CsRbPdHgI6 (P4/nmm)

This crystal was built from Cs2PdHgCl6 (I4/mmm) by replacing Cl by I, then replacing 50% of the Cs by Rb in an ordered pattern, then rearranging the Rb and Cs atoms into a pattern of space group P4/nmm.

Our DFT code relaxed the cell in PBE, with our DFT code's soft PAW datasets, plane waves to 420 eV, Gaussian smearing of 0.02 eV. That geometry also served for the hybrid HSE06 (VASP). A copy was also relaxed with the machine-learned potential MACE-MPA-0.

Computing times, on virtual CPUs of a shared Intel Xeon (Granite Rapids) server
Method | k-points | One run
PBE (our DFT code) | 2×2×2 | 1.7 min on 2 CPUs
r2SCAN+D3(BJ)-ATM (our DFT code) | 2×2×2 | 67 s on 2 CPUs
HSE06 (VASP) | 1×1×1 | not given
MACE-MPA-0 | n/a | under 1 s on 1 CPU
One run is the wall time to compute the 20-atom cell from scratch, at fixed geometry with those k-points, plus any analysis of its bands, orbitals and charges, which differs between methods.

A machine-learned potential finds that this structure, once disturbed, distorts and gains at least 10 meV per atom. The HSE06 k-mesh misses a band edge, which was reached by a step of 0.62 eV along the PBE bands. Spin-orbit coupling is left out of the properties listed below, though the crystal holds Hg and I. The formation energy's elemental references include the I2 molecule.

Method | Band gap (eV) | Formation energy (eV/atom) | Volume per atom (Å³) | Harmonic-mean electron mass (m_e)
PBE | 0.97 | −0.888 | 44.60 | 0.508
HSE06 | 1.90 | n/a | n/a | n/a
MACE-MPA-0 | n/a | −0.907 | 45.56 | n/a

In PBE the gap is indirect; the valence edge is mainly I p.

At 0 K, MACE-MPA-0 finds a vibration that is very soft or unstable.

The crystal is tetragonal, P4/nmm (No. 129, origin choice 1), with a = 8.637 Å, c = 11.956 Å. Its sites are I 2c (1/2, 0, 0.0198), 2c (1/2, 0, 0.4688), 8j (0.218, 0.282, 0.2590); Pd 2c (0, 1/2, 0.2556); Rb 2b (0, 0, 1/2); Cs 2a (0, 0, 0); Hg 2c (1/2, 0, 0.2444).